Crystal record: Li8Se3SO16 (P1)

Li8Se3SO16 was built from Li2SO4 (P21/c) by replacing 75% of the S by Se in an ordered pattern.

How was it computed?
We optimised the atoms and lattice with plane-wave r2SCAN in our DFT code. For comparison we relaxed it with PBEsol (our DFT code).

Computing times, on virtual CPUs of a shared Intel Xeon (Granite Rapids) server
Method | k-points | One run
r2SCAN (our DFT code) | 3×5×3 | 4.7 min on 2 CPUs
r2SCAN (VASP) | 3×5×3 | not given
PBEsol (our DFT code) | 3×5×3 | 3 min on 2 CPUs
r2SCAN+rVV10 (VASP) | 3×5×3 | not given
One run is the wall time to compute the 28-atom cell from scratch, at fixed geometry with those k-points, plus any analysis of its bands, orbitals and charges, which differs between methods.

The formation energy's elemental references include the S8 molecule.

Where are the atoms?
The crystal is triclinic (P1). Its primitive cell in POSCAR format:
Li8Se3SO16
1.0
-0.0258 -2.6362 8.2048
5.0858 -0.0064 -0.018
-0.0107 8.3945 -0.0042
Li O Se S
8 16 3 1
Direct
0.8671 0.0841 0.0478
0.1279 0.586 0.4461
0.121 0.9054 0.9386
0.8679 0.4218 0.5607
0.6222 0.0797 0.3011
0.3814 0.5815 0.2069
0.3897 0.9172 0.7084
0.6242 0.4248 0.787
0.5867 0.4384 0.2144
0.4148 0.5508 0.7829
0.4107 0.945 0.2811
0.2764 0.3915 0.3504
0.7235 0.6492 0.6493
0.2787 0.1028 0.8512
0.7702 0.0678 0.5335
0.7228 0.8905 0.1517
0.2242 0.5614 0.9849
0.2244 0.9351 0.4852
0.8923 0.986 0.8284
0.7784 0.437 0.0138
0.9021 0.5045 0.3442
0.093 0.005 0.1553
0.0968 0.4859 0.6581
0.6036 0.0479 0.7186
0.7475 0.5719 0.1792
0.2542 0.4207 0.8208
0.2506 0.0731 0.3187
0.7476 0.9351 0.6816

What is known of its stability?
At 0 K, the machine-learned potential SevenNet-0 finds no imaginary vibration in a supercell of 56 atoms.

What does the calculation predict?
Method | Band gap (eV) | Formation energy (eV/atom) | Volume per atom (Å³)
r2SCAN | 5.08 | −1.682 | 12.51
PBEsol | 4.23 | −1.620 | 12.72

In r2SCAN the gap is nearly direct; the valence edge is mainly O p.